Relaxed structures: In2NSb

Superlattices of In2NSb and In2NAs were built with (100) interfaces. Each has n planes of Sb and then n of As, and n was varied. Indices refer to the conventional cell of the ordered crystal (P-4m2). Each stands free: its atoms and lattice relaxed, so the two kinds of layer share one in-plane lattice. The two pure crystals are given unstrained, in the same structure.

In2NSb (P-4m2), relaxed in PBEsol (VASP):
{"group": "P-4m2", "cell": {"a": 3.895, "c": 6.237}, "sites": [["In", "2g", 0, 0.5, 0.1741], ["N", "1b", 0.5, 0.5, 0], ["Sb", "1d", 0, 0, 0.5]]}

In2NSb (P-4m2), relaxed in optB88-vdW (CP2K):
{"group": "P-4m2", "cell": {"a": 3.961, "c": 6.452}, "sites": [["In", "2g", 0, 0.5, 0.1742], ["N", "1b", 0.5, 0.5, 0], ["Sb", "1d", 0, 0, 0.5]]}

In4N2SbAs (Pmm2), 1 + 1 superlattice, relaxed in PBEsol (VASP):
{"group": "Pmm2", "cell": {"a": 3.712, "b": 8.131, "c": 5.904}, "sites": [["As", "1a", 0, 0, 0.5104], ["In", "1c", 0.5, 0, 0.2016], ["In", "1d", 0.5, 0.5, 0.1426], ["In", "2g", 0, 0.2335, 0.8069], ["N", "2h", 0.5, 0.238, 0.0076], ["Sb", "1b", 0, 0.5, 0.5162]]}

In4N2SbAs (Pmm2), 1 + 1 superlattice, relaxed in optB88-vdW (CP2K):
{"group": "Pmm2", "cell": {"a": 3.862, "b": 8.219, "c": 5.988}, "sites": [["As", "1a", 0, 0, 0.5062], ["In", "1c", 0.5, 0, 0.2061], ["In", "1d", 0.5, 0.5, 0.1509], ["In", "2g", 0, 0.2334, 0.807], ["N", "2h", 0.5, 0.2394, 0.0049], ["Sb", "1b", 0, 0.5, 0.5131]]}

In4N2SbAs (Pmm2), 2 + 2 superlattice, relaxed in PBEsol (VASP):
{"group": "Pmm2", "cell": {"a": 3.876, "b": 15.87, "c": 5.813}, "sites": [["As", "2g", 0, 0.1193, 0.5025], ["In", "1a", 0, 0, 0.8094], ["In", "1b", 0, 0.5, 0.8122], ["In", "2g", 0, 0.2368, 0.8104], ["In", "2h", 0.5, 0.1205, 0.2088], ["In", "2h", 0.5, 0.3702, 0.1595], ["N", "1c", 0.5, 0, 0.0059], ["N", "1d", 0.5, 0.5, 0.9988], ["N", "2h", 0.5, 0.2405, 0.0019], ["Sb", "2g", 0, 0.3692, 0.5037]]}

In4N2SbAs (Pmm2), 2 + 2 superlattice, relaxed in optB88-vdW (CP2K):
{"group": "Pmm2", "cell": {"a": 3.94, "b": 16.176, "c": 5.971}, "sites": [["As", "2g", 0, 0.1191, 0.5036], ["In", "1a", 0, 0, 0.8102], ["In", "1b", 0, 0.5, 0.8088], ["In", "2g", 0, 0.2366, 0.8102], ["In", "2h", 0.5, 0.1206, 0.2093], ["In", "2h", 0.5, 0.3704, 0.1596], ["N", "1c", 0.5, 0, 0.0071], ["N", "1d", 0.5, 0.5, 0.9964], ["N", "2h", 0.5, 0.2403, 0.0025], ["Sb", "2g", 0, 0.3688, 0.5037]]}

In2NAs (P-4m2), relaxed in optB88-vdW (CP2K):
{"group": "P-4m2", "cell": {"a": 3.969, "c": 5.695}, "sites": [["As", "1d", 0, 0, 0.5], ["In", "2g", 0, 0.5, 0.1996], ["N", "1b", 0.5, 0.5, 0]]}
